Relaxed structures: C12H12F12

In C12H12F12, every F atom was replaced by Cl, Br or I. Each began in the structure of C12H12F12, and the atoms and the lattice relaxed within its symmetry.

C12H12F12 (P-1), relaxed in r2SCAN+rVV10 (our DFT code):
{"group": "P-1", "cell": {"a": 6.181, "b": 6.469, "c": 8.748, "alpha": 70.63, "beta": 81.37, "gamma": 88.3}, "sites": [["C", "2i", 0.1123, 0.2048, 0.105], ["C", "2i", 0.2433, 0.2684, 0.3536], ["C", "2i", 0.2667, 0.3284, 0.1672], ["C", "2i", 0.3833, 0.2929, 0.6004], ["C", "2i", 0.4234, 0.3617, 0.4131], ["C", "2i", 0.439, 0.6118, 0.3374], ["F", "2i", 0.0434, 0.3433, 0.4019], ["F", "2i", 0.0951, 0.7937, 0.8253], ["F", "2i", 0.1192, 0.3038, 0.9418], ["F", "2i", 0.1696, 0.9972, 0.1287], ["F", "2i", 0.2323, 0.0448, 0.4231], ["F", "2i", 0.4766, 0.283, 0.1088], ["H", "2i", 0.2235, 0.3509, 0.6394], ["H", "2i", 0.239, 0.5033, 0.1132], ["H", "2i", 0.281, 0.6799, 0.3683], ["H", "2i", 0.3794, 0.1147, 0.6545], ["H", "2i", 0.4234, 0.709, 0.6255], ["H", "2i", 0.4751, 0.6625, 0.2039]]}

C12H12F12 (P-1), relaxed in rVV10 (our DFT code):
{"group": "P-1", "cell": {"a": 6.219, "b": 6.526, "c": 8.79, "alpha": 70.53, "beta": 80.91, "gamma": 87.9}, "sites": [["C", "2i", 0.1107, 0.2027, 0.1068], ["C", "2i", 0.2438, 0.2689, 0.3544], ["C", "2i", 0.2662, 0.3259, 0.1676], ["C", "2i", 0.3834, 0.2935, 0.6014], ["C", "2i", 0.4227, 0.3624, 0.4134], ["C", "2i", 0.4387, 0.6122, 0.3371], ["F", "2i", 0.0406, 0.345, 0.4032], ["F", "2i", 0.0988, 0.7949, 0.8216], ["F", "2i", 0.1165, 0.3025, 0.9416], ["F", "2i", 0.168, 0.9934, 0.1306], ["F", "2i", 0.2328, 0.0436, 0.4262], ["F", "2i", 0.4783, 0.2781, 0.1078], ["H", "2i", 0.2233, 0.3512, 0.6417], ["H", "2i", 0.2406, 0.5005, 0.1118], ["H", "2i", 0.2808, 0.6813, 0.3684], ["H", "2i", 0.3799, 0.1158, 0.6556], ["H", "2i", 0.4237, 0.7082, 0.626], ["H", "2i", 0.475, 0.6628, 0.2033]]}

C12H12F12 (P-1), relaxed in LDA (CP2K):
{"group": "P-1", "cell": {"a": 6.06, "b": 6.352, "c": 8.611, "alpha": 70.44, "beta": 80.95, "gamma": 87.85}, "sites": [["C", "2i", 0.1093, 0.2049, 0.1031], ["C", "2i", 0.2414, 0.2674, 0.3534], ["C", "2i", 0.2668, 0.3279, 0.165], ["C", "2i", 0.3818, 0.2905, 0.6018], ["C", "2i", 0.4231, 0.3606, 0.4126], ["C", "2i", 0.4394, 0.6136, 0.3353], ["F", "2i", 0.0366, 0.3462, 0.4014], ["F", "2i", 0.1028, 0.7908, 0.825], ["F", "2i", 0.1162, 0.3056, 0.9367], ["F", "2i", 0.1664, 0.9922, 0.128], ["F", "2i", 0.2288, 0.0394, 0.425], ["F", "2i", 0.4809, 0.2799, 0.1052], ["H", "2i", 0.2164, 0.3493, 0.6418], ["H", "2i", 0.239, 0.5086, 0.1096], ["H", "2i", 0.2765, 0.6846, 0.3661], ["H", "2i", 0.377, 0.1073, 0.6574], ["H", "2i", 0.4192, 0.7132, 0.6271], ["H", "2i", 0.4766, 0.6656, 0.1983]]}

C12H12Cl12 (P-1), relaxed in r2SCAN+rVV10 (our DFT code):
{"group": "P-1", "cell": {"a": 7.184, "b": 7.536, "c": 9.525, "alpha": 106.77, "beta": 90.47, "gamma": 90.92}, "sites": [["C", "2i", 0.1702, 0.181, 0.8851], ["C", "2i", 0.2663, 0.2703, 0.6383], ["C", "2i", 0.2849, 0.3035, 0.807], ["C", "2i", 0.4002, 0.3351, 0.4084], ["C", "2i", 0.4213, 0.3669, 0.5738], ["C", "2i", 0.4372, 0.5756, 0.6504], ["Cl", "2i", 0.0469, 0.3684, 0.6055], ["Cl", "2i", 0.0599, 0.8675, 0.1837], ["Cl", "2i", 0.1568, 0.3147, 0.0747], ["Cl", "2i", 0.2595, 0.0276, 0.5451], ["Cl", "2i", 0.2765, 0.9675, 0.8769], ["Cl", "2i", 0.4763, 0.7069, 0.1421], ["H", "2i", 0.2426, 0.4457, 0.8582], ["H", "2i", 0.2691, 0.3937, 0.385], ["H", "2i", 0.3074, 0.641, 0.6332], ["H", "2i", 0.3943, 0.1871, 0.3507], ["H", "2i", 0.4494, 0.698, 0.4068], ["H", "2i", 0.4578, 0.6034, 0.7687]]}

C12H12Cl12 (P-1), relaxed in rVV10 (our DFT code):
{"group": "P-1", "cell": {"a": 7.161, "b": 7.541, "c": 9.529, "alpha": 107.24, "beta": 90.74, "gamma": 90.69}, "sites": [["C", "2i", 0.1682, 0.1817, 0.8871], ["C", "2i", 0.2659, 0.2703, 0.6396], ["C", "2i", 0.2847, 0.3039, 0.8094], ["C", "2i", 0.3996, 0.3327, 0.4077], ["C", "2i", 0.4215, 0.3667, 0.5746], ["C", "2i", 0.4381, 0.5774, 0.6523], ["Cl", "2i", 0.0424, 0.3699, 0.6067], ["Cl", "2i", 0.0633, 0.8728, 0.1864], ["Cl", "2i", 0.148, 0.3201, 0.0784], ["Cl", "2i", 0.2583, 0.0243, 0.5442], ["Cl", "2i", 0.2782, 0.9679, 0.8823], ["Cl", "2i", 0.4726, 0.7076, 0.1389], ["H", "2i", 0.2438, 0.4477, 0.8618], ["H", "2i", 0.2663, 0.3898, 0.3836], ["H", "2i", 0.3065, 0.6435, 0.6367], ["H", "2i", 0.3949, 0.1833, 0.3497], ["H", "2i", 0.4478, 0.6985, 0.4058], ["H", "2i", 0.4613, 0.6058, 0.7712]]}

C12H12Cl12 (P-1), relaxed in LDA (CP2K):
{"group": "P-1", "cell": {"a": 6.946, "b": 7.369, "c": 9.326, "alpha": 107.34, "beta": 90.76, "gamma": 90.39}, "sites": [["C", "2i", 0.1659, 0.1831, 0.8901], ["C", "2i", 0.2642, 0.2696, 0.6409], ["C", "2i", 0.2834, 0.306, 0.8121], ["C", "2i", 0.4003, 0.3294, 0.4076], ["C", "2i", 0.4221, 0.3657, 0.5758], ["C", "2i", 0.4377, 0.5782, 0.6541], ["Cl", "2i", 0.0378, 0.3709, 0.6071], ["Cl", "2i", 0.0672, 0.8733, 0.1872], ["Cl", "2i", 0.1424, 0.3236, 0.082], ["Cl", "2i", 0.2573, 0.0215, 0.5464], ["Cl", "2i", 0.281, 0.9691, 0.8854], ["Cl", "2i", 0.4708, 0.7047, 0.1359], ["H", "2i", 0.2387, 0.454, 0.8645], ["H", "2i", 0.2603, 0.384, 0.3828], ["H", "2i", 0.3, 0.645, 0.6403], ["H", "2i", 0.3975, 0.1756, 0.3494], ["H", "2i", 0.4431, 0.7014, 0.4031], ["H", "2i", 0.463, 0.607, 0.7758]]}

C12H12Br12 (P-1), relaxed in r2SCAN+rVV10 (our DFT code):
{"group": "P-1", "cell": {"a": 7.317, "b": 8.342, "c": 10.572, "alpha": 69.33, "beta": 78.56, "gamma": 84.55}, "sites": [["Br", "2i", 0.0071, 0.6264, 0.6192], ["Br", "2i", 0.1137, 0.6622, 0.0621], ["Br", "2i", 0.1175, 0.1401, 0.1705], ["Br", "2i", 0.2482, 0.9624, 0.5233], ["Br", "2i", 0.253, 0.0146, 0.8354], ["Br", "2i", 0.4956, 0.3299, 0.1809], ["C", "2i", 0.1359, 0.801, 0.8645], ["C", "2i", 0.2457, 0.6863, 0.7852], ["C", "2i", 0.2459, 0.7187, 0.6313], ["C", "2i", 0.4049, 0.6234, 0.565], ["C", "2i", 0.4082, 0.652, 0.4136], ["C", "2i", 0.414, 0.4297, 0.644], ["H", "2i", 0.1948, 0.5572, 0.842], ["H", "2i", 0.2856, 0.5963, 0.4019], ["H", "2i", 0.2919, 0.3712, 0.6347], ["H", "2i", 0.4035, 0.7887, 0.3545], ["H", "2i", 0.4111, 0.4021, 0.7533], ["H", "2i", 0.468, 0.3207, 0.4305]]}

C12H12Br12 (P-1), relaxed in rVV10 (our DFT code):
{"group": "P-1", "cell": {"a": 7.336, "b": 8.208, "c": 10.444, "alpha": 70.33, "beta": 80.83, "gamma": 85.82}, "sites": [["Br", "2i", 0.0083, 0.6217, 0.6172], ["Br", "2i", 0.1095, 0.1309, 0.1752], ["Br", "2i", 0.1176, 0.6627, 0.0688], ["Br", "2i", 0.2475, 0.9702, 0.5252], ["Br", "2i", 0.2645, 0.0233, 0.845], ["Br", "2i", 0.4852, 0.3236, 0.1722], ["C", "2i", 0.1442, 0.8052, 0.8681], ["C", "2i", 0.2508, 0.7208, 0.6336], ["C", "2i", 0.2524, 0.6893, 0.7888], ["C", "2i", 0.4062, 0.6538, 0.4135], ["C", "2i", 0.4075, 0.6256, 0.5668], ["C", "2i", 0.4201, 0.429, 0.645], ["H", "2i", 0.2046, 0.5571, 0.8445], ["H", "2i", 0.2817, 0.5975, 0.4], ["H", "2i", 0.2963, 0.3673, 0.6364], ["H", "2i", 0.4015, 0.7925, 0.3549], ["H", "2i", 0.4238, 0.4026, 0.7549], ["H", "2i", 0.4653, 0.3155, 0.4268]]}

C12H12Br12 (P-1), relaxed in LDA (CP2K):
{"group": "P-1", "cell": {"a": 7.175, "b": 8.172, "c": 10.511, "alpha": 68.76, "beta": 77.45, "gamma": 84.39}, "sites": [["Br", "2i", 0.0023, 0.3772, 0.3787], ["Br", "2i", 0.1018, 0.657, 0.0671], ["Br", "2i", 0.1323, 0.141, 0.1686], ["Br", "2i", 0.2433, 0.9702, 0.5225], ["Br", "2i", 0.2462, 0.019, 0.8335], ["Br", "2i", 0.4982, 0.3353, 0.1773], ["C", "2i", 0.1265, 0.7999, 0.8655], ["C", "2i", 0.2376, 0.6852, 0.7866], ["C", "2i", 0.2433, 0.7202, 0.6328], ["C", "2i", 0.4043, 0.6249, 0.5659], ["C", "2i", 0.4103, 0.6568, 0.4139], ["C", "2i", 0.4119, 0.4281, 0.646], ["H", "2i", 0.183, 0.5512, 0.8448], ["H", "2i", 0.281, 0.6042, 0.4031], ["H", "2i", 0.2833, 0.3692, 0.6407], ["H", "2i", 0.4082, 0.7988, 0.3548], ["H", "2i", 0.4101, 0.4003, 0.7568], ["H", "2i", 0.4654, 0.3178, 0.429]]}
